Relaxed structures: TaTcIrAl

Films of TaTcIrAl with (110) faces were cut to different thicknesses. Each has the bulk's composition, and bare surfaces. The in-plane lattice was held at the bulk's, and all atoms relaxed.

The (110) surface of TaTcIrAl (F-43m), 6.5 Å film, relaxed in r2SCAN:
12
Lattice="6.197 0 0 0 4.3819 0 0 0 17.3654" pbc="T T F"
Al 0.034 2.191 6.379
Tc 4.702 0 6.543
Ta 3.064 2.191 6.534
Ir 1.513 0 6.614
Al 3.109 0 8.683
Ta 6.169 0 8.683
Tc 1.571 2.191 8.683
Ir 4.607 2.191 8.683
Ir 1.513 0 10.752
Tc 4.702 0 10.822
Ta 3.064 2.191 10.832
Al 0.034 2.191 10.986

The (110) surface of TaTcIrAl (F-43m), 6.5 Å film, relaxed in PBEsol:
12
Lattice="6.1734 0 0 0 4.3653 0 0 0 17.3654" pbc="T T F"
Al 0.031 2.183 6.366
Ta 3.056 2.183 6.54
Ir 1.508 0 6.621
Tc 4.684 0 6.558
Al 3.096 0 8.683
Ta 6.143 0 8.683
Tc 1.565 2.183 8.683
Ir 4.593 2.183 8.683
Ir 1.508 0 10.744
Tc 4.684 0 10.807
Ta 3.056 2.183 10.825
Al 0.031 2.183 10.999

The (110) surface of TaTcIrAl (F-43m), 8.7 Å film, relaxed in r2SCAN:
16
Lattice="6.197 0 0 0 4.3819 0 0 0 19.5481" pbc="T T F"
Al 0.042 2.191 6.396
Tc 4.716 0 6.534
Ta 3.066 2.191 6.53
Ir 1.511 0 6.607
Al 3.104 0 8.645
Ta 6.174 0 8.663
Tc 1.552 2.191 8.675
Ir 4.623 2.191 8.664
Ir 1.524 0 10.884
Tc 4.65 0 10.873
Al 0.006 2.191 10.903
Ta 3.076 2.191 10.885
Ir 4.61 2.191 12.941
Ta 6.165 0 13.019
Tc 1.617 2.191 13.014
Al 3.141 0 13.152

The (110) surface of TaTcIrAl (F-43m), 8.7 Å film, relaxed in PBEsol:
16
Lattice="6.1734 0 0 0 4.3653 0 0 0 19.5481" pbc="T T F"
Al 0.038 2.183 6.386
Ta 3.057 2.183 6.538
Ir 1.503 0 6.618
Tc 4.699 0 6.558
Al 3.091 0 8.655
Ta 6.151 0 8.67
Tc 1.547 2.183 8.675
Ir 4.606 2.183 8.667
Ir 1.52 0 10.881
Tc 4.634 0 10.873
Al 0.005 2.183 10.893
Ta 3.065 2.183 10.878
Ir 4.59 2.183 12.93
Ta 6.144 0 13.01
Tc 1.612 2.183 12.991
Al 3.125 0 13.162

The (110) surface of TaTcIrAl (F-43m), 10.9 Å film, relaxed in r2SCAN:
20
Lattice="6.197 0 0 0 4.3819 0 0 0 21.7309" pbc="T T F"
Al 0.045 2.191 6.382
Tc 4.717 0 6.535
Ta 3.069 2.191 6.52
Ir 1.516 0 6.605
Al 3.104 0 8.654
Ta 6.178 0 8.655
Tc 1.558 2.191 8.673
Ir 4.625 2.191 8.668
Ir 1.539 0 10.865
Tc 4.634 0 10.865
Ta 3.081 2.191 10.865
Al 6.189 2.191 10.865
Al 3.104 0 13.076
Ta 6.178 0 13.076
Tc 1.558 2.191 13.058
Ir 4.625 2.191 13.063
Ir 1.516 0 15.126
Tc 4.717 0 15.196
Ta 3.069 2.191 15.21
Al 0.045 2.191 15.348

The (110) surface of TaTcIrAl (F-43m), 10.9 Å film, relaxed in PBEsol:
20
Lattice="6.1734 0 0 0 4.3653 0 0 0 21.7309" pbc="T T F"
Al 0.042 2.183 6.376
Ta 3.061 2.183 6.534
Ir 1.509 0 6.62
Tc 4.701 0 6.561
Al 3.091 0 8.667
Ta 6.154 0 8.664
Tc 1.552 2.183 8.679
Ir 4.609 2.183 8.676
Ir 1.531 0 10.865
Tc 4.616 0 10.865
Ta 3.07 2.183 10.865
Al 6.166 2.183 10.865
Al 3.091 0 13.064
Ta 6.154 0 13.067
Tc 1.552 2.183 13.052
Ir 4.609 2.183 13.055
Ir 1.509 0 15.111
Tc 4.701 0 15.17
Ta 3.061 2.183 15.196
Al 0.042 2.183 15.354

The (110) surface of TaTcIrAl (F-43m), 13.1 Å film, relaxed in r2SCAN:
24
Lattice="6.197 0 0 0 4.3819 0 0 0 23.9136" pbc="T T F"
Al 0.047 2.191 6.379
Tc 4.718 0 6.531
Ta 3.072 2.191 6.518
Ir 1.519 0 6.599
Al 3.106 0 8.646
Ta 6.18 0 8.649
Tc 1.558 2.191 8.671
Ir 4.628 2.191 8.664
Ir 1.54 0 10.868
Tc 4.637 0 10.864
Ta 3.086 2.191 10.857
Al 6.19 2.191 10.875
Al 3.091 0 13.039
Tc 1.539 2.191 13.05
Ir 4.638 2.191 13.046
Ta 6.185 0 13.057
Ir 1.529 0 15.249
Tc 4.657 0 15.242
Al 0.007 2.191 15.267
Ta 3.082 2.191 15.264
Ir 4.617 2.191 17.314
Ta 6.171 0 17.396
Tc 1.62 2.191 17.382
Al 3.145 0 17.535

The (110) surface of TaTcIrAl (F-43m), 13.1 Å film, relaxed in PBEsol:
24
Lattice="6.1734 0 0 0 4.3653 0 0 0 23.9136" pbc="T T F"
Al 0.044 2.183 6.377
Ta 3.065 2.183 6.534
Ir 1.513 0 6.619
Tc 4.702 0 6.563
Al 3.092 0 8.663
Ta 6.156 0 8.662
Tc 1.553 2.183 8.682
Ir 4.612 2.183 8.676
Ir 1.532 0 10.873
Tc 4.619 0 10.87
Ta 3.074 2.183 10.858
Al 6.166 2.183 10.878
Al 3.079 0 13.036
Tc 1.532 2.183 13.044
Ir 4.619 2.183 13.04
Ta 6.16 0 13.055
Ir 1.525 0 15.237
Tc 4.639 0 15.232
Al 0.006 2.183 15.25
Ta 3.07 2.183 15.251
Ir 4.599 2.183 17.294
Ta 6.151 0 17.379
Tc 1.615 2.183 17.351
Al 3.131 0 17.536
